Relaxed structures: Li2Au2SeS

Biaxial strain was applied to Li2Au2SeS in the (010) plane. Positive strain is tensile. Indices refer to the conventional cell of the ordered crystal (C2/m). The atoms and the rest of the lattice relaxed, so that the only stress is the imposed one.

Li2Au2SeS (C2/m), relaxed in HSE06 (VASP) (doubtful: two programs disagree under PBEsol):
{"group": "C2/m", "cell": {"a": 10.617, "b": 4.626, "c": 11.702, "beta": 90.16}, "sites": [["Au", "2a", 0, 0, 0], ["Au", "2c", 0, 0, 0.5], ["Au", "4i", 0.0026, 0, 0.2531], ["Li", "4i", 0.2336, 0, 0.1285], ["Li", "4i", 0.2474, 0.5, 0.3802], ["S", "4i", 0.1739, 0, 0.3787], ["Se", "4i", 0.1811, 0, 0.8721]]}

Li2Au2SeS (C2/m), relaxed in PBEsol (GPAW) (doubtful: two programs disagree under PBEsol):
{"group": "C2/m", "cell": {"a": 10.248, "b": 4.773, "c": 11.47, "beta": 90.32}, "sites": [["Au", "2a", 0, 0, 0], ["Au", "2c", 0, 0, 0.5], ["Au", "4i", 0.0008, 0, 0.747], ["Li", "4i", 0.2369, 0, 0.1369], ["Li", "4i", 0.2474, 0.5, 0.384], ["S", "4i", 0.1827, 0, 0.3778], ["Se", "4i", 0.1926, 0, 0.8741]]}

Li2Au2SeS (C2/m), relaxed in r2SCAN (VASP) (doubtful: two programs disagree under PBEsol):
{"group": "C2/m", "cell": {"a": 10.577, "b": 4.601, "c": 11.579, "beta": 90.22}, "sites": [["Au", "2a", 0, 0, 0], ["Au", "2c", 0, 0, 0.5], ["Au", "4i", 0.0011, 0, 0.2538], ["Li", "4i", 0.2276, 0, 0.1337], ["Li", "4i", 0.2453, 0, 0.6163], ["S", "4i", 0.1764, 0, 0.3788], ["Se", "4i", 0.1837, 0, 0.8724]]}

Li2Au2SeS (C2/m), -0.5% biaxial strain in the (010) plane, relaxed in HSE06 (VASP) (doubtful: two programs disagree under PBEsol):
{"group": "C2/m", "cell": {"a": 10.565, "b": 4.649, "c": 11.64, "beta": 90.3}, "sites": [["Au", "2a", 0, 0, 0], ["Au", "2c", 0, 0, 0.5], ["Au", "4i", 0.0029, 0, 0.2533], ["Li", "4i", 0.2347, 0, 0.1281], ["Li", "4i", 0.2472, 0.5, 0.3859], ["S", "4i", 0.1757, 0, 0.3795], ["Se", "4i", 0.1823, 0, 0.8721]]}

Li2Au2SeS (C2/m), -0.5% biaxial strain in the (010) plane, relaxed in PBEsol (GPAW) (doubtful: two programs disagree under PBEsol):
{"group": "C2/m", "cell": {"a": 10.197, "b": 4.798, "c": 11.412, "beta": 90.31}, "sites": [["Au", "2a", 0, 0, 0], ["Au", "2c", 0, 0, 0.5], ["Au", "4i", 0.0007, 0, 0.7473], ["Li", "4i", 0.2389, 0, 0.1372], ["Li", "4i", 0.2462, 0.5, 0.384], ["S", "4i", 0.1841, 0, 0.3778], ["Se", "4i", 0.1944, 0, 0.8742]]}

Li2Au2SeS (C2/m), -0.5% biaxial strain in the (010) plane, relaxed in r2SCAN (VASP) (doubtful: two programs disagree under PBEsol):
{"group": "C2/m", "cell": {"a": 10.528, "b": 4.639, "c": 11.506, "beta": 90.22}, "sites": [["Au", "2a", 0, 0, 0], ["Au", "2c", 0, 0, 0.5], ["Au", "4i", 0.0012, 0, 0.2535], ["Li", "4i", 0.2297, 0, 0.1333], ["Li", "4i", 0.2483, 0, 0.615], ["S", "4i", 0.1778, 0, 0.3788], ["Se", "4i", 0.1854, 0, 0.8724]]}

Li2Au2SeS (C2/m), +0.5% biaxial strain in the (010) plane, relaxed in HSE06 (VASP) (doubtful: two programs disagree under PBEsol):
{"group": "C2/m", "cell": {"a": 10.672, "b": 4.604, "c": 11.757, "beta": 90.3}, "sites": [["Au", "2a", 0, 0, 0], ["Au", "2c", 0, 0, 0.5], ["Au", "4i", 0.0016, 0, 0.2547], ["Li", "4i", 0.2335, 0, 0.1375], ["Li", "4i", 0.2479, 0.5, 0.3876], ["S", "4i", 0.1732, 0, 0.3798], ["Se", "4i", 0.1791, 0, 0.8719]]}

Li2Au2SeS (C2/m), +0.5% biaxial strain in the (010) plane, relaxed in PBEsol (GPAW) (doubtful: two programs disagree under PBEsol):
{"group": "C2/m", "cell": {"a": 10.299, "b": 4.747, "c": 11.527, "beta": 90.31}, "sites": [["Au", "2a", 0, 0, 0], ["Au", "2c", 0, 0, 0.5], ["Au", "4i", 0.0008, 0, 0.7468], ["Li", "4i", 0.235, 0, 0.1365], ["Li", "4i", 0.2485, 0.5, 0.384], ["S", "4i", 0.1813, 0, 0.3779], ["Se", "4i", 0.1909, 0, 0.874]]}

Li2Au2SeS (C2/m), +0.5% biaxial strain in the (010) plane, relaxed in r2SCAN (VASP) (doubtful: two programs disagree under PBEsol):
{"group": "C2/m", "cell": {"a": 10.633, "b": 4.588, "c": 11.622, "beta": 90.22}, "sites": [["Au", "2a", 0, 0, 0], ["Au", "2c", 0, 0, 0.5], ["Au", "4i", 0.0009, 0, 0.2546], ["Li", "4i", 0.2293, 0, 0.138], ["Li", "4i", 0.2454, 0, 0.6118], ["S", "4i", 0.1756, 0, 0.3793], ["Se", "4i", 0.1818, 0, 0.8721]]}

Li2Au2SeS (C2/m), +1% biaxial strain in the (010) plane, relaxed in HSE06 (VASP) (doubtful: two programs disagree under PBEsol):
{"group": "C2/m", "cell": {"a": 10.725, "b": 4.581, "c": 11.816, "beta": 90.3}, "sites": [["Au", "2a", 0, 0, 0], ["Au", "2c", 0, 0, 0.5], ["Au", "4i", 0.003, 0, 0.2535], ["Li", "4i", 0.232, 0, 0.1273], ["Li", "4i", 0.2491, 0.5, 0.3807], ["S", "4i", 0.1714, 0, 0.3793], ["Se", "4i", 0.1779, 0, 0.8722]]}

Li2Au2SeS (C2/m), +1% biaxial strain in the (010) plane, relaxed in PBEsol (GPAW) (doubtful: two programs disagree under PBEsol):
{"group": "C2/m", "cell": {"a": 10.35, "b": 4.721, "c": 11.584, "beta": 90.31}, "sites": [["Au", "2a", 0, 0, 0], ["Au", "2c", 0, 0, 0.5], ["Au", "4i", 0.0007, 0, 0.7465], ["Li", "4i", 0.2332, 0, 0.1361], ["Li", "4i", 0.2497, 0.5, 0.384], ["S", "4i", 0.1799, 0, 0.378], ["Se", "4i", 0.1892, 0, 0.8738]]}

Li2Au2SeS (C2/m), +1% biaxial strain in the (010) plane, relaxed in r2SCAN (VASP) (doubtful: two programs disagree under PBEsol):
{"group": "C2/m", "cell": {"a": 10.686, "b": 4.536, "c": 11.68, "beta": 90.22}, "sites": [["Au", "2a", 0, 0, 0], ["Au", "2c", 0, 0, 0.5], ["Au", "4i", 0, 0, 0.7451], ["Li", "4i", 0.2248, 0, 0.1386], ["Li", "4i", 0.242, 0, 0.6165], ["S", "4i", 0.1736, 0, 0.3788], ["Se", "4i", 0.1807, 0, 0.8725]]}

Li2Au2SeS (C2/m), +1% biaxial strain in the (010) plane, other dimensions held, relaxed in HSE06 (VASP) (doubtful: two programs disagree under PBEsol):
{"group": "C2/m", "cell": {"a": 10.725, "b": 4.628, "c": 11.816, "beta": 90.3}, "sites": [["Au", "2a", 0, 0, 0], ["Au", "2c", 0, 0, 0.5], ["Au", "4i", 0.0028, 0, 0.2536], ["Li", "4i", 0.234, 0, 0.1286], ["Li", "4i", 0.2457, 0.5, 0.382], ["S", "4i", 0.1715, 0, 0.3794], ["Se", "4i", 0.1781, 0, 0.8721]]}

Li2Au2SeS (C2/m), +1% biaxial strain in the (010) plane, other dimensions held, relaxed in PBEsol (GPAW) (doubtful: two programs disagree under PBEsol):
{"group": "C2/m", "cell": {"a": 10.35, "b": 4.773, "c": 11.584, "beta": 90.31}, "sites": [["Au", "2a", 0, 0, 0], ["Au", "2c", 0, 0, 0.5], ["Au", "4i", 0.0002, 0, 0.7467], ["Li", "4i", 0.2354, 0, 0.1357], ["Li", "4i", 0.2481, 0.5, 0.3841], ["S", "4i", 0.1802, 0, 0.3782], ["Se", "4i", 0.1893, 0, 0.8737]]}

Li2Au2SeS (C2/m), +1% biaxial strain in the (010) plane, other dimensions held, relaxed in r2SCAN (VASP) (doubtful: two programs disagree under PBEsol):
{"group": "C2/m", "cell": {"a": 10.686, "b": 4.611, "c": 11.68, "beta": 90.22}, "sites": [["Au", "2a", 0, 0, 0], ["Au", "2c", 0, 0, 0.5], ["Au", "4i", 0.0023, 0, 0.2541], ["Li", "4i", 0.2302, 0, 0.134], ["Li", "4i", 0.246, 0, 0.6162], ["S", "4i", 0.1744, 0, 0.3794], ["Se", "4i", 0.1804, 0, 0.8718]]}
